Computed properties of LaWN3 (C2/m)

This crystal was built from YWN3 (C2/m) by replacing Y by La.

We optimised the atoms and lattice with plane-wave HSE06 in VASP, keeping the symmetry. We then ran MS-PBEl (VASP) on the result. For comparison we relaxed it with r2SCAN (VASP).

Computing times, on virtual CPUs of a shared Intel Xeon server
Method | k-points | One run
HSE06 (VASP) | 4×2×4 | 11 min on 16 CPUs
r2SCAN (VASP) | 7×4×7 | 5.8 min on 2 CPUs
MS-PBEl (VASP) | 7×4×7 | 5.4 min on 2 CPUs
One run is the wall time to compute the 10-atom cell from scratch, at fixed geometry with those k-points, plus any analysis of its bands, orbitals and charges, which differs between methods. Semilocal runs correct the energies, forces and stresses of HSE06 (VASP) for a coarse k-mesh, and a single run's time leaves them out.

Spin-orbit coupling is left out of the properties listed below, though the crystal holds W. MS-PBEl is a meta-GGA “made simple”, meant for molecules on metals. MS-PBEl typically makes a semiconductor's gap 0.7 eV too narrow. The HSE06 k-mesh is coarse, which can put its gap about 0.1 eV off.

The crystal is monoclinic (C2/m). Its primitive cell in POSCAR format:
LaWN3
1.0
0 3.6603 0
-0.108 0 6.1038
7.0948 -1.8302 0.2639
N La W
6 2 2
Direct
0.0364 0.715 0.0727
0.9636 0.285 0.9273
0.3201 0.3661 0.6401
0.6799 0.6339 0.3599
0.3993 0.9068 0.7987
0.6007 0.0932 0.2013
0.143 0.3633 0.2861
0.857 0.6367 0.7139
0.4272 0.1938 0.8543
0.5728 0.8062 0.1457

La has 7 N at 2.51 to 2.60 Å; W has 4 N at 1.80 to 1.98 Å.

Property | HSE06 | r2SCAN | MS-PBEl
Band gap (eV) | 0.84 | 0.42 | 0.30
Formation energy (eV/atom) | −0.953 | −1.126 | n/a
Volume per atom (Å³) | 15.86 | 16.01 | n/a
Harmonic-mean electron mass (m_e) | n/a | 0.461 | n/a
Harmonic-mean hole mass (m_e) | n/a | 0.69 | n/a

PBEsol in the program VASP disagrees on the band gap, giving 0.00 eV. mBJ in the program VASP has no result, as it failed a test of convergence. The machine-learned potential MACE-MPA-0 has no result, as it relaxes the crystal to another structure.

A sample of this composition has been made, with a cell that fits R3c (Talley et al., 2021).